Relaxed structures: Cd2Zn2S3Se

In Cd2Zn2S3Se, a fraction x of the Se atoms was replaced by Te. Every composition used one cell of 24 atoms with 3 of these sites, and the atoms and the lattice relaxed.

Cd6Zn6S9TeSe2 (P31m), relaxed in PBEsol (VASP):
{"group": "P31m", "cell": {"a": 6.967, "c": 13.243}, "sites": [["Cd", "1a", 0, 0, 0.5035], ["Cd", "1a", 0, 0, 0.9843], ["Cd", "2b", "1/3", "2/3", 0.5067], ["Cd", "2b", "1/3", "2/3", 0.9951], ["S", "1a", 0, 0, 0.6953], ["S", "2b", "1/3", "2/3", 0.6964], ["S", "3c", 0, 0.3358, 0.4352], ["S", "3c", 0, 0.6625, 0.9212], ["Se", "2b", "1/3", "2/3", 0.1943], ["Te", "1a", 0, 0, 0.1924], ["Zn", "3c", 0, 0.3491, 0.2607], ["Zn", "3c", 0, 0.6659, 0.7461]]}

Cd6Zn6S9Te2Se (P31m), relaxed in PBEsol (VASP):
{"group": "P31m", "cell": {"a": 7.018, "c": 13.306}, "sites": [["Cd", "1a", 0, 0, 0.5085], ["Cd", "1a", 0, 0, 0.9944], ["Cd", "2b", "1/3", "2/3", 0.5054], ["Cd", "2b", "1/3", "2/3", 0.9842], ["S", "1a", 0, 0, 0.6968], ["S", "2b", "1/3", "2/3", 0.6957], ["S", "3c", 0, 0.331, 0.4381], ["S", "3c", 0, 0.6706, 0.9193], ["Se", "1a", 0, 0, 0.194], ["Te", "2b", "1/3", "2/3", 0.1924], ["Zn", "3c", 0, 0.3176, 0.2646], ["Zn", "3c", 0, 0.6675, 0.745]]}

Cd2Zn2S3Te (P3m1), relaxed in r2SCAN (VASP):
{"group": "P3m1", "cell": {"a": 4.115, "c": 13.464}, "sites": [["Cd", "1a", 0, 0, 0.507], ["Cd", "1a", 0, 0, 0.9836], ["S", "1a", 0, 0, 0.6961], ["S", "1b", "1/3", "2/3", 0.4408], ["S", "1c", "2/3", "1/3", 0.9171], ["Te", "1a", 0, 0, 0.1926], ["Zn", "1b", "1/3", "2/3", 0.2686], ["Zn", "1c", "2/3", "1/3", 0.7442]]}

Cd2Zn2S3Te (P3m1), relaxed in PBEsol (VASP):
{"group": "P3m1", "cell": {"a": 4.081, "c": 13.373}, "sites": [["Cd", "1a", 0, 0, 0.0163], ["Cd", "1a", 0, 0, 0.4928], ["S", "1a", 0, 0, 0.3039], ["S", "1b", "1/3", "2/3", 0.0827], ["S", "1c", "2/3", "1/3", 0.5589], ["Te", "1a", 0, 0, 0.808], ["Zn", "1b", "1/3", "2/3", 0.2561], ["Zn", "1c", "2/3", "1/3", 0.7313]]}
